Relaxed structures: Pt2CuHg

In Pt2CuHg, every Hg atom was replaced by Zn, Au or Pb. Each began in the structure of Pt2CuHg, and the atoms and the lattice relaxed within its symmetry.

Pt2CuPb (Fm-3m), held on the lattice of Pt2CuHg, relaxed in PBEsol (VASP):
{"group": "Fm-3m", "cell": {"a": 6.268}, "sites": [["Cu", "4a", 0, 0, 0], ["Pb", "4b", 0, 0, 0.5], ["Pt", "8c", 0.25, 0.25, 0.25]]}
